Sr2HfTaO6 (P4/mcc)

This crystal was derived from Sr2HfRuO6 (I4/m; itself made from SrRuO3 by substitution) by rearranging the Ru and Hf atoms into a pattern of space group P4/mcc, then replacing Ru by Ta.

How was it computed?
PBE: plane-wave DFT (VASP), gave the structure
MACE-MPA-0: machine-learned potential, relaxed for itself

Computing times, on virtual CPUs of a shared server
Method | k-points | One run
PBE (VASP) | 5×5×4 | 2.4 min on 4 CPUs
MACE-MPA-0 | n/a | under 1 s on 1 CPU
One run is the wall time to compute the 20-atom cell from scratch, at fixed geometry with those k-points, plus any analysis of its bands, orbitals and charges, which differs between methods.

The density of states is a broadened average over interpolated bands, and can be 20% or more from the value at the Fermi level itself.

Where are the atoms?
The crystal is tetragonal, P4/mcc (No. 124), with a = 5.752 Å, c = 8.249 Å. Its sites are O 8m (0.295, 0.212, 0), 2c (1/2, 1/2, 1/4), 2a (0, 0, 1/4); Sr 4f (0, 1/2, 1/4); Ta 2d (1/2, 1/2, 0); Hf 2b (0, 0, 0).

What does the calculation predict?
Property | Method and value
Formation energy (eV/atom) | PBE gives −3.114, MACE-MPA-0 gives −3.267
Volume per atom (Å³) | PBE gives 13.65, MACE-MPA-0 gives 13.66
Density of states within 0.4 eV of E_F (states/eV per atom) | PBE gives 0.23

It has no band gap in PBE, and the states at the Fermi level are mainly Ta d.

What is known of its stability?
At 0 K, MACE-MPA-0 finds it unstable, with imaginary vibration at the zone centre (down to 53i cm⁻¹).